Relaxed structures: HfCo2NiSi5

In HfCo2NiSi5, one Si atom in 20 (site 5 of 5) was replaced by Ga, Ge or Sn. All runs used one cell of 36 atoms, in which the atoms and the lattice relaxed.

HfCo2NiSi5 (P3m1), relaxed in r2SCAN:
{"group": "P3m1", "cell": {"a": 3.855, "c": 9.672}, "sites": [["Co", "1a", 0, 0, 0.6489], ["Co", "1b", "1/3", "2/3", 0.0247], ["Hf", "1a", 0, 0, 0.9152], ["Ni", "1c", "2/3", "1/3", 0.3368], ["Si", "1a", 0, 0, 0.415], ["Si", "1b", "1/3", "2/3", 0.2557], ["Si", "1b", "1/3", "2/3", 0.7299], ["Si", "1c", "2/3", "1/3", 0.0918], ["Si", "1c", "2/3", "1/3", 0.582]]}

HfCo2NiSi5 (P3m1), relaxed in HSE06:
{"group": "P3m1", "cell": {"a": 3.854, "c": 9.612}, "sites": [["Co", "1a", 0, 0, 0.6486], ["Co", "1b", "1/3", "2/3", 0.0232], ["Hf", "1a", 0, 0, 0.9159], ["Ni", "1c", "2/3", "1/3", 0.3369], ["Si", "1a", 0, 0, 0.4143], ["Si", "1b", "1/3", "2/3", 0.2543], ["Si", "1b", "1/3", "2/3", 0.7314], ["Si", "1c", "2/3", "1/3", 0.0914], ["Si", "1c", "2/3", "1/3", 0.5839]]}

Ga substituting for Si (site 5 of 5) in HfCo2NiSi5 (P3m1), 1 in 20, relaxed in r2SCAN:
{"group": "P3m1", "cell": {"a": 7.735, "c": 9.66}, "sites": [["Co", "1a", 0, 0, 0.0091], ["Co", "1b", "1/3", "2/3", 0.6501], ["Co", "3d", 0.0007, 0.5004, 0.0266], ["Co", "3d", 0.3338, 0.1669, 0.6487], ["Ga", "1a", 0, 0, 0.2521], ["Hf", "1b", "1/3", "2/3", 0.9157], ["Hf", "3d", 0.3382, 0.1691, 0.9141], ["Ni", "1c", "2/3", "1/3", 0.3373], ["Ni", "3d", 0.1702, 0.3405, 0.3389], ["Si", "1a", 0, 0, 0.7354], ["Si", "1b", "1/3", "2/3", 0.4162], ["Si", "1c", "2/3", "1/3", 0.0939], ["Si", "1c", "2/3", "1/3", 0.582], ["Si", "3d", 0, 0.5, 0.2576], ["Si", "3d", 0.0005, 0.5003, 0.7285], ["Si", "3d", 0.1657, 0.3315, 0.0903], ["Si", "3d", 0.1661, 0.3322, 0.5838], ["Si", "3d", 0.3333, 0.1667, 0.4142]]}

Ga substituting for Si (site 5 of 5) in HfCo2NiSi5 (P3m1), 1 in 20, relaxed in PBEsol:
{"group": "P3m1", "cell": {"a": 7.731, "c": 9.611}, "sites": [["Co", "1a", 0, 0, 0.0077], ["Co", "1b", "1/3", "2/3", 0.651], ["Co", "3d", 0.0007, 0.5004, 0.0244], ["Co", "3d", 0.3338, 0.1669, 0.6493], ["Ga", "1a", 0, 0, 0.2517], ["Hf", "1b", "1/3", "2/3", 0.9154], ["Hf", "3d", 0.3381, 0.169, 0.9136], ["Ni", "1c", "2/3", "1/3", 0.337], ["Ni", "3d", 0.1703, 0.3405, 0.3389], ["Si", "1a", 0, 0, 0.7372], ["Si", "1b", "1/3", "2/3", 0.4163], ["Si", "1c", "2/3", "1/3", 0.0929], ["Si", "1c", "2/3", "1/3", 0.583], ["Si", "3d", 0.0001, 0.5, 0.2567], ["Si", "3d", 0.0006, 0.5003, 0.7312], ["Si", "3d", 0.1657, 0.3314, 0.0897], ["Si", "3d", 0.1662, 0.3323, 0.5849], ["Si", "3d", 0.3333, 0.1666, 0.4139]]}

Ga substituting for Si (site 5 of 5) in HfCo2NiSi5 (P3m1), 1 in 20, relaxed in r2SCAN+rVV10:
{"group": "P3m1", "cell": {"a": 7.722, "c": 9.634}, "sites": [["Co", "1a", 0, 0, 0.0089], ["Co", "1b", "1/3", "2/3", 0.6503], ["Co", "3d", 0.0007, 0.5003, 0.0259], ["Co", "3d", 0.3338, 0.1669, 0.6489], ["Ga", "1a", 0, 0, 0.2521], ["Hf", "1b", "1/3", "2/3", 0.9156], ["Hf", "3d", 0.338, 0.169, 0.9139], ["Ni", "1c", "2/3", "1/3", 0.3372], ["Ni", "3d", 0.1702, 0.3404, 0.3389], ["Si", "1a", 0, 0, 0.7356], ["Si", "1b", "1/3", "2/3", 0.4161], ["Si", "1c", "2/3", "1/3", 0.0937], ["Si", "1c", "2/3", "1/3", 0.5823], ["Si", "3d", 0, 0.5, 0.2573], ["Si", "3d", 0.0005, 0.5003, 0.7292], ["Si", "3d", 0.1657, 0.3315, 0.0904], ["Si", "3d", 0.1661, 0.3323, 0.5841], ["Si", "3d", 0.3333, 0.1666, 0.4141]]}

Ga substituting for Si (site 5 of 5) in HfCo2NiSi5 (P3m1), 1 in 20, relaxed in HSE06:
{"group": "P3m1", "cell": {"a": 7.735, "c": 9.599}, "sites": [["Co", "1a", 0, 0, 0.0079], ["Co", "1b", "1/3", "2/3", 0.6502], ["Co", "3d", 0.0006, 0.5003, 0.0245], ["Co", "3d", 0.3339, 0.1669, 0.6483], ["Ga", "1a", 0, 0, 0.2509], ["Hf", "1b", "1/3", "2/3", 0.9165], ["Hf", "3d", 0.337, 0.1685, 0.9147], ["Ni", "1c", "2/3", "1/3", 0.3371], ["Ni", "3d", 0.1705, 0.3409, 0.3395], ["Si", "1a", 0, 0, 0.7357], ["Si", "1b", "1/3", "2/3", 0.416], ["Si", "1c", "2/3", "1/3", 0.0928], ["Si", "1c", "2/3", "1/3", 0.5838], ["Si", "3d", 0, 0.5, 0.2557], ["Si", "3d", 0.0005, 0.5002, 0.7305], ["Si", "3d", 0.1659, 0.3318, 0.0902], ["Si", "3d", 0.1663, 0.3326, 0.5863], ["Si", "3d", 0.334, 0.167, 0.4133]]}

Ge substituting for Si (site 5 of 5) in HfCo2NiSi5 (P3m1), 1 in 20, relaxed in r2SCAN:
{"group": "P3m1", "cell": {"a": 7.729, "c": 9.677}, "sites": [["Co", "1a", 0, 0, 0.0184], ["Co", "1b", "1/3", "2/3", 0.6491], ["Co", "3d", 0.0002, 0.5001, 0.0249], ["Co", "3d", 0.3332, 0.1666, 0.6493], ["Ge", "1a", 0, 0, 0.2556], ["Hf", "1b", "1/3", "2/3", 0.9144], ["Hf", "3d", 0.3354, 0.1677, 0.9149], ["Ni", "1c", "2/3", "1/3", 0.3363], ["Ni", "3d", 0.1691, 0.3382, 0.338], ["Si", "1a", 0, 0, 0.7327], ["Si", "1b", "1/3", "2/3", 0.4157], ["Si", "1c", "2/3", "1/3", 0.092], ["Si", "1c", "2/3", "1/3", 0.5817], ["Si", "3d", 0, 0.5, 0.7295], ["Si", "3d", 0.1666, 0.3331, 0.5831], ["Si", "3d", 0.168, 0.336, 0.0896], ["Si", "3d", 0.3371, 0.1686, 0.4162], ["Si", "3d", 0.5001, 0.0002, 0.2559]]}

Ge substituting for Si (site 5 of 5) in HfCo2NiSi5 (P3m1), 1 in 20, relaxed in PBEsol:
{"group": "P3m1", "cell": {"a": 7.728, "c": 9.626}, "sites": [["Co", "1a", 0, 0, 0.0165], ["Co", "1b", "1/3", "2/3", 0.6499], ["Co", "3d", 0.0002, 0.5001, 0.023], ["Co", "3d", 0.3332, 0.1666, 0.65], ["Ge", "1a", 0, 0, 0.2549], ["Hf", "1b", "1/3", "2/3", 0.914], ["Hf", "3d", 0.3354, 0.1677, 0.9144], ["Ni", "1c", "2/3", "1/3", 0.3361], ["Ni", "3d", 0.1691, 0.3382, 0.338], ["Si", "1a", 0, 0, 0.7351], ["Si", "1b", "1/3", "2/3", 0.4156], ["Si", "1c", "2/3", "1/3", 0.0909], ["Si", "1c", "2/3", "1/3", 0.583], ["Si", "3d", 0.0001, 0.5, 0.7319], ["Si", "3d", 0.1665, 0.333, 0.5842], ["Si", "3d", 0.1679, 0.3357, 0.0886], ["Si", "3d", 0.337, 0.1685, 0.4159], ["Si", "3d", 0.5, 0.0001, 0.2552]]}

Ge substituting for Si (site 5 of 5) in HfCo2NiSi5 (P3m1), 1 in 20, relaxed in r2SCAN+rVV10:
{"group": "P3m1", "cell": {"a": 7.716, "c": 9.651}, "sites": [["Co", "1a", 0, 0, 0.0181], ["Co", "1b", "1/3", "2/3", 0.6493], ["Co", "3d", 0.0002, 0.5001, 0.0243], ["Co", "3d", 0.3332, 0.1666, 0.6495], ["Ge", "1a", 0, 0, 0.2555], ["Hf", "1b", "1/3", "2/3", 0.9142], ["Hf", "3d", 0.3352, 0.1676, 0.9147], ["Ni", "1c", "2/3", "1/3", 0.3362], ["Ni", "3d", 0.1691, 0.3381, 0.338], ["Si", "1a", 0, 0, 0.7331], ["Si", "1b", "1/3", "2/3", 0.4156], ["Si", "1c", "2/3", "1/3", 0.0919], ["Si", "1c", "2/3", "1/3", 0.582], ["Si", "3d", 0, 0.5, 0.7301], ["Si", "3d", 0.1666, 0.3331, 0.5833], ["Si", "3d", 0.168, 0.3359, 0.0896], ["Si", "3d", 0.337, 0.1685, 0.4161], ["Si", "3d", 0.5001, 0.0002, 0.2556]]}

Ge substituting for Si (site 5 of 5) in HfCo2NiSi5 (P3m1), 1 in 20, relaxed in HSE06:
{"group": "P3m1", "cell": {"a": 7.726, "c": 9.621}, "sites": [["Co", "1a", 0, 0, 0.0168], ["Co", "1b", "1/3", "2/3", 0.649], ["Co", "3d", 0.0003, 0.5001, 0.0235], ["Co", "3d", 0.3332, 0.1666, 0.649], ["Ge", "1a", 0, 0, 0.2541], ["Hf", "1b", "1/3", "2/3", 0.915], ["Hf", "3d", 0.3353, 0.1676, 0.9156], ["Ni", "1c", "2/3", "1/3", 0.3361], ["Ni", "3d", 0.1692, 0.3383, 0.3383], ["Si", "1a", 0, 0, 0.7341], ["Si", "1b", "1/3", "2/3", 0.4152], ["Si", "1c", "2/3", "1/3", 0.0913], ["Si", "1c", "2/3", "1/3", 0.5829], ["Si", "3d", 0, 0.5, 0.731], ["Si", "3d", 0.1666, 0.3332, 0.5851], ["Si", "3d", 0.168, 0.336, 0.0895], ["Si", "3d", 0.3373, 0.1687, 0.4155], ["Si", "3d", 0.5001, 0.0003, 0.2544]]}

Sn substituting for Si (site 5 of 5) in HfCo2NiSi5 (P3m1), 1 in 20, relaxed in r2SCAN:
{"group": "P3m1", "cell": {"a": 7.773, "c": 9.706}, "sites": [["Co", "1a", 0, 0, 0.9998], ["Co", "1b", "1/3", "2/3", 0.6511], ["Co", "3d", 0.0009, 0.5005, 0.0264], ["Co", "3d", 0.334, 0.167, 0.6496], ["Hf", "1b", "1/3", "2/3", 0.914], ["Hf", "3d", 0.3407, 0.1704, 0.9139], ["Ni", "1c", "2/3", "1/3", 0.3358], ["Ni", "3d", 0.1732, 0.3465, 0.3414], ["Si", "1a", 0, 0, 0.7381], ["Si", "1b", "1/3", "2/3", 0.4188], ["Si", "1c", "2/3", "1/3", 0.0931], ["Si", "1c", "2/3", "1/3", 0.5821], ["Si", "3d", 0.0004, 0.5002, 0.257], ["Si", "3d", 0.0004, 0.5002, 0.7286], ["Si", "3d", 0.1662, 0.3324, 0.5857], ["Si", "3d", 0.1691, 0.3381, 0.0848], ["Si", "3d", 0.3424, 0.1712, 0.418], ["Sn", "1a", 0, 0, 0.2512]]}

Sn substituting for Si (site 5 of 5) in HfCo2NiSi5 (P3m1), 1 in 20, relaxed in PBEsol:
{"group": "P3m1", "cell": {"a": 7.769, "c": 9.656}, "sites": [["Co", "1a", 0, 0, 0.9994], ["Co", "1b", "1/3", "2/3", 0.6518], ["Co", "3d", 0.0009, 0.5004, 0.0241], ["Co", "3d", 0.334, 0.167, 0.6503], ["Hf", "1b", "1/3", "2/3", 0.9134], ["Hf", "3d", 0.3403, 0.1701, 0.9134], ["Ni", "1c", "2/3", "1/3", 0.3352], ["Ni", "3d", 0.1733, 0.3466, 0.3414], ["Si", "1a", 0, 0, 0.7393], ["Si", "1b", "1/3", "2/3", 0.4187], ["Si", "1c", "2/3", "1/3", 0.0917], ["Si", "1c", "2/3", "1/3", 0.5834], ["Si", "3d", 0.0004, 0.5002, 0.7313], ["Si", "3d", 0.0006, 0.5003, 0.256], ["Si", "3d", 0.1662, 0.3324, 0.5867], ["Si", "3d", 0.1691, 0.3381, 0.0841], ["Si", "3d", 0.3426, 0.1713, 0.4179], ["Sn", "1a", 0, 0, 0.2515]]}

Sn substituting for Si (site 5 of 5) in HfCo2NiSi5 (P3m1), 1 in 20, relaxed in r2SCAN+rVV10:
{"group": "P3m1", "cell": {"a": 7.76, "c": 9.679}, "sites": [["Co", "1a", 0, 0, 0.9999], ["Co", "1b", "1/3", "2/3", 0.6512], ["Co", "3d", 0.0009, 0.5004, 0.0257], ["Co", "3d", 0.334, 0.167, 0.6498], ["Hf", "1b", "1/3", "2/3", 0.9138], ["Hf", "3d", 0.3405, 0.1702, 0.9137], ["Ni", "1c", "2/3", "1/3", 0.3356], ["Ni", "3d", 0.1732, 0.3464, 0.3413], ["Si", "1a", 0, 0, 0.7382], ["Si", "1b", "1/3", "2/3", 0.4187], ["Si", "1c", "2/3", "1/3", 0.0929], ["Si", "1c", "2/3", "1/3", 0.5824], ["Si", "3d", 0.0004, 0.5002, 0.7293], ["Si", "3d", 0.0004, 0.5002, 0.2567], ["Si", "3d", 0.1662, 0.3324, 0.5859], ["Si", "3d", 0.1691, 0.3382, 0.0849], ["Si", "3d", 0.3423, 0.1712, 0.418], ["Sn", "1a", 0, 0, 0.2513]]}

Sn substituting for Si (site 5 of 5) in HfCo2NiSi5 (P3m1), 1 in 20, relaxed in HSE06:
{"group": "P3m1", "cell": {"a": 7.768, "c": 9.651}, "sites": [["Co", "1a", 0, 0, 0.0005], ["Co", "1b", "1/3", "2/3", 0.6511], ["Co", "3d", 0.0009, 0.5004, 0.0244], ["Co", "3d", 0.334, 0.167, 0.6492], ["Hf", "1b", "1/3", "2/3", 0.9144], ["Hf", "3d", 0.339, 0.1695, 0.9146], ["Ni", "1c", "2/3", "1/3", 0.3347], ["Ni", "3d", 0.1734, 0.3468, 0.3417], ["Si", "1a", 0, 0, 0.738], ["Si", "1b", "1/3", "2/3", 0.4187], ["Si", "1c", "2/3", "1/3", 0.0915], ["Si", "1c", "2/3", "1/3", 0.5827], ["Si", "3d", 0.0002, 0.5001, 0.7306], ["Si", "3d", 0.0002, 0.5001, 0.255], ["Si", "3d", 0.1665, 0.3329, 0.5878], ["Si", "3d", 0.1695, 0.3389, 0.0851], ["Si", "3d", 0.3435, 0.1717, 0.4173], ["Sn", "1a", 0, 0, 0.2514]]}
